Trigonal SnSi6C7 from first principles

The starting structure is that of SiC (R3m), with 1/7 of the Si replaced by Sn in one ordered arrangement.

How was it computed?
The geometry is from PBE (420 eV cutoff) under symmetry constraints. Single-point runs followed with the hybrid HSE06. Values from the machine-learned potential SevenNet-0+D3(BJ) follow a separate relaxation.

Computing times, on virtual CPUs of a shared Intel Xeon (Granite Rapids) server
Method | k-points | One run
PBE | 9×9×9 | 2 min on 1 CPU
r2SCAN | 9×9×9 | 83 s on 1 CPU
HSE06 | 5×5×5 | 4.3 min on 2 CPUs
SevenNet-0+D3(BJ) | n/a | under 1 s on 1 CPU
One run is the wall time to compute the 14-atom cell from scratch, at fixed geometry with those k-points, plus any analysis of its bands, orbitals and charges, which differs between methods.

The HSE06 k-mesh misses a band edge, which was reached by a step of 0.27 eV along the PBE bands. The formation energy's elemental references include diamond-cubic C.

Where are the atoms?
The crystal is trigonal (R3m). Its primitive cell in extended XYZ format, in Å:
14
Lattice="-3.1656 0 0 1.5828 -2.7415 0 1.5828 0.9138 18.2092" pbc="T T T"
C 0 0 8.377
C 0 0 13.398
C -1.583 -0.914 3.33
C 1.583 -0.914 10.892
C 0 -1.828 0.814
C 0 -1.828 5.86
C 0 -1.828 16.555
Si 0 0 10.274
Si -1.583 -0.914 5.234
Si 1.583 -0.914 12.798
Si 0 -1.828 2.712
Si 0 -1.828 7.757
Si 0 0 0.196
Sn 0 0 15.61

What is known of its stability?
At 0 K, SevenNet-0+D3(BJ) finds no imaginary vibration in a supercell of 56 atoms.

What does the calculation predict?
Property | PBE | HSE06 | SevenNet-0+D3(BJ)
Band gap (eV) | 0.81 | 1.61 | n/a
Formation energy (eV/atom) | −0.033 | n/a | −0.087
Volume per atom (Å³) | 11.29 | n/a | 11.07
Bulk modulus (GPa) | n/a | n/a | 194

In PBE the gap is indirect; the valence edge is mainly C p; the conduction edge is mainly Si p and C s.